Relaxed structures: MgAl15P16

A second Mg atom was put on Al sites at different distances from the first, in Mg-doped AlP. All runs used one cell of 32 atoms, in which the atoms and the lattice relaxed.

MgAl15P16 (I-43m), relaxed in PBEsol (VASP):
{"group": "I-43m", "cell": {"a": 10.979}, "sites": [["Al", "6b", 0, 0, 0.5], ["Al", "24g", 0.0013, 0.251, 0.749], ["Mg", "2a", 0, 0, 0], ["P", "8c", 0.131, 0.131, 0.869], ["P", "24g", 0.1239, 0.1239, 0.3744]]}

MgAl7P8 (Fmm2), close pair, relaxed in PBEsol (VASP):
{"group": "Fmm2", "cell": {"a": 15.332, "b": 15.64, "c": 11.156}, "sites": [["Al", "8c", 0, 0.1262, 0.8702], ["Al", "8c", 0, 0.1285, 0.38], ["Al", "8d", 0.1259, 0, 0.625], ["Al", "16e", 0.125, 0.2495, 0.6272], ["Al", "16e", 0.2492, 0.1272, 0.3756], ["Mg", "8d", 0.1234, 0, 0.1305], ["P", "4a", 0, 0, 0.4983], ["P", "4a", 0, 0, 0.9811], ["P", "8b", 0.25, 0.25, 0.002], ["P", "8c", 0, 0.2472, 0.0019], ["P", "8d", 0.2455, 0, 0.4902], ["P", "16e", 0.1236, 0.1318, 0.2554], ["P", "16e", 0.1266, 0.1245, 0.7471]]}

MgAl7P8 (P-4m2), far pair, spin-polarized, relaxed in PBEsol (VASP):
{"group": "P-4m2", "cell": {"a": 7.744, "c": 5.578}, "sites": [["Al", "1b", 0.5, 0.5, 0], ["Al", "2g", 0, 0.5, 0.9994], ["Al", "4i", 0.2531, 0.2531, 0.5], ["Mg", "1a", 0, 0, 0], ["P", "4j", 0, 0.2611, 0.7344], ["P", "4k", 0.2517, 0.5, 0.2455]]}
